Relaxed structures: TaNb2Ge2

Films of TaNb2Ge2 with (100) faces were cut to different thicknesses. Each has the bulk's composition, and bare surfaces. Indices refer to the conventional cell of the ordered crystal (P4/mbm). The in-plane lattice was held at the bulk's, and all atoms relaxed.

The (100) surface of TaNb2Ge2 (P4/mbm), 3.4 Å film, relaxed in r2SCAN:
5
Lattice="6.8351 0 0 0 3.5567 0 0 0 15.285" pbc="T T F"
Ge 2.702 0 6.505
Nb 4.786 1.778 6.885
Ta 0 0 7.642
Nb 2.049 1.778 8.4
Ge 4.133 0 8.78

The (100) surface of TaNb2Ge2 (P4/mbm), 3.4 Å film, relaxed in PBEsol:
5
Lattice="6.8124 0 0 0 3.5154 0 0 0 15.285" pbc="T T F"
Ge 2.691 0 6.493
Nb 4.776 1.758 6.889
Ta 0 0 7.642
Nb 2.037 1.758 8.396
Ge 4.121 0 8.792

The (100) surface of TaNb2Ge2 (P4/mbm), 6.8 Å film, relaxed in r2SCAN:
10
Lattice="6.8351 0 0 0 3.5567 0 0 0 18.6912" pbc="T T F"
Ge 2.491 0 6.587
Nb 4.722 1.778 6.717
Ta 6.794 0 7.615
Ge 4.246 0 8.556
Nb 2.252 1.778 8.826
Nb 5.67 1.778 9.866
Ge 0.829 0 10.135
Ta 3.376 0 11.077
Nb 1.305 1.778 11.974
Ge 5.908 0 12.104

The (100) surface of TaNb2Ge2 (P4/mbm), 6.8 Å film, relaxed in PBEsol:
10
Lattice="6.8124 0 0 0 3.5154 0 0 0 18.6912" pbc="T T F"
Ge 2.484 0 6.586
Nb 4.717 1.758 6.73
Ta 6.768 0 7.622
Ge 4.227 0 8.562
Nb 2.241 1.758 8.825
Nb 5.647 1.758 9.866
Ge 0.821 0 10.129
Ta 3.362 0 11.069
Nb 1.311 1.758 11.961
Ge 5.89 0 12.105

The (100) surface of TaNb2Ge2 (P4/mbm), 10.2 Å film, relaxed in r2SCAN:
15
Lattice="6.8351 0 0 0 3.5567 0 0 0 22.0974" pbc="T T F"
Ge 2.519 0 6.57
Nb 4.798 1.778 6.712
Ta 0.015 0 7.607
Ge 4.302 0 8.519
Nb 2.308 1.778 8.843
Nb 5.683 1.778 9.902
Ge 0.891 0 10.131
Ta 3.418 0 11.049
Ge 5.944 0 11.966
Nb 1.153 1.778 12.195
Nb 4.527 1.778 13.255
Ge 2.533 0 13.578
Ta 6.82 0 14.491
Nb 2.038 1.778 15.386
Ge 4.316 0 15.527

The (100) surface of TaNb2Ge2 (P4/mbm), 10.2 Å film, relaxed in PBEsol:
15
Lattice="6.8124 0 0 0 3.5154 0 0 0 22.0974" pbc="T T F"
Ge 2.516 0 6.576
Nb 4.796 1.758 6.73
Ta 0.013 0 7.626
Ge 4.283 0 8.532
Nb 2.297 1.758 8.845
Nb 5.665 1.758 9.903
Ge 0.891 0 10.136
Ta 3.406 0 11.049
Ge 5.922 0 11.962
Nb 1.148 1.758 12.194
Nb 4.515 1.758 13.252
Ge 2.529 0 13.566
Ta 6.799 0 14.471
Nb 2.017 1.758 15.367
Ge 4.296 0 15.521
